Relaxed structures: GaAlO3

In GaAlO3, every Al atom was replaced by Sc, In or Lu. Each began in the structure of GaAlO3, and the atoms and the lattice relaxed within its symmetry.

GaLuO3 (R-3), relaxed in PBE (VASP):
{"group": "R-3", "cell": {"a": 5.343, "c": 14.3}, "sites": [["Ga", "6c", 0, 0, 0.1489], ["Lu", "6c", 0, 0, 0.3618], ["O", "18f", 0.0218, 0.6408, 0.4206]]}

GaScO3 (R-3), held on the lattice of GaAlO3, relaxed in PBE (VASP):
{"group": "R-3", "cell": {"a": 4.932, "c": 13.409}, "sites": [["Ga", "6c", 0, 0, 0.1488], ["O", "18f", 0.0185, 0.3106, 0.7519], ["Sc", "6c", 0, 0, 0.3606]]}
